Crystal record: YIrGe2 (Cmcm)

YIrGe2 was derived from YCoGe2 (Cmcm) by replacing Co by Ir.

Method
PBEsol: plane-wave DFT (our DFT code), gave the structure
HSE06: hybrid DFT (our DFT code), relaxed for itself
MACE-MPA-0: machine-learned potential, relaxed for itself

Computing times, on virtual CPUs of a shared AMD EPYC server
Method | k-points | One run
PBEsol (our DFT code) | 9×9×9 | 79 s on 1 CPU
rMS-RPBEl (VASP) | 9×9×9 | not given
r2SCAN (our DFT code) | 9×9×9 | 76 s on 1 CPU
HSE06 (our DFT code) | 7×7×7 | 89 s on 8 CPUs
MACE-MPA-0 | n/a | under 1 s on 1 CPU
One run is the wall time to compute the 8-atom cell from scratch, at fixed geometry with those k-points, plus any analysis of its bands, orbitals and charges, which differs between methods.

PBEsol: This metal's phonons change too much with the k-mesh or smearing to give. HSE06 tends to make a metal's bands too wide and its moments too large, so a GGA is often nearer to measurement. The density of states is a broadened average over interpolated bands, and can be 20% or more from the value at the Fermi level itself.

Structure
{"space_group": "Cmcm (No. 63)", "abc_angstrom": [4.115, 16.859, 4.385], "angles": [90, 90, 90], "sites": [["Ir", "4c", 0, 0.3238, 0.25], ["Ge", "4c", 0, 0.4646, 0.25], ["Ge", "4c", 0, 0.7449, 0.25], ["Y", "4c", 0, 0.1082, 0.25]]}

Properties
Property | PBEsol | HSE06 | MACE-MPA-0
Formation energy (eV/atom) | −0.769 | −0.860 | −0.728
Volume per atom (Å³) | 19.01 | 19.34 | 19.81
Bulk modulus (GPa) | 122 | n/a | n/a
Density of states at E_F (states/eV per atom) | 0.42 | 0.34 | n/a
Shear modulus (GPa) | 34 | n/a | n/a
Debye temperature from elasticity (K) | 239 | n/a | n/a

It has no band gap in PBEsol. It has none in HSE06 either.

Stability
At 0 K, PBEsol finds no imaginary vibration at the zone centre, though HSE06 finds almost no stiffness against one strain.